Cubic Pt2CuHg from first principles

The starting structure is that of Pt2CuZn (Fm-3m), with Zn replaced by Hg.

Structure relaxed by PBEsol in the program VASP. Relaxed separately: the machine-learned potential PET-MAD-S 1.6.

Computing times, on virtual CPUs of a shared server
Method | k-points | One run
PBEsol (VASP) | 11×11×11 | not given
r2SCAN (GPAW) | 11×11×11 | 5.2 min on 2 CPUs
PET-MAD-S 1.6 | n/a | under 1 s on 1 CPU
One run is the wall time to compute the 4-atom cell from scratch, at fixed geometry with those k-points, plus any analysis of its bands, orbitals and charges, which differs between methods.

A machine-learned potential finds that this structure, once disturbed, distorts and gains at least 60 meV per atom. The density of states is a broadened average over interpolated bands, and can be 20% or more from the value at the Fermi level itself. The Fermi velocity is from interpolated bands, which at times puts it 10 to 20% too low.

The crystal is cubic (Fm-3m). Its primitive cell in POSCAR format:
Pt2CuHg
1.0
0 3.1341 3.1341
3.1341 0 3.1341
3.1341 3.1341 0
Cu Pt Hg
1 2 1
Direct
0 0 0
0.75 0.75 0.75
0.25 0.25 0.25
0.5 0.5 0.5

At 0 K, PET-MAD-S 1.6 finds it unstable against strain. In PBEsol it is unstable against its elements.

Method | Formation energy (eV/atom) | Volume per atom (Å³) | Density of states at E_F (states/eV per atom) | Mean Fermi velocity (10⁵ m/s)
PBEsol | 0.029 | 15.39 | 0.25 | 7.8
PET-MAD-S 1.6 | −0.003 | 15.79 | n/a | n/a

It has no band gap in PBEsol.